Relaxed structures: LaCo2B2

In LaCo2B2, every B atom was replaced by Si, P or Ge. Each began in the structure of LaCo2B2, and the atoms and the lattice relaxed within its symmetry.

LaCo2B2 (I4/mmm), relaxed in PBE (VASP):
{"group": "I4/mmm", "cell": {"a": 3.597, "c": 10.251}, "sites": [["B", "4e", 0, 0, 0.333], ["Co", "4d", 0, 0.5, 0.25], ["La", "2a", 0, 0, 0]]}

LaCo2Ge2 (I4/mmm), relaxed in PBE (VASP):
{"group": "I4/mmm", "cell": {"a": 4.067, "c": 10.438}, "sites": [["Co", "4d", 0, 0.5, 0.25], ["Ge", "4e", 0, 0, 0.3645], ["La", "2a", 0, 0, 0]]}

LaCo2P2 (I4/mmm), held on the lattice of LaCo2B2, spin-polarized, relaxed in PBE (VASP):
{"group": "I4/mmm", "cell": {"a": 3.597, "c": 10.251}, "sites": [["Co", "4d", 0, 0.5, 0.25], ["La", "2a", 0, 0, 0], ["P", "4e", 0, 0, 0.3652]]}
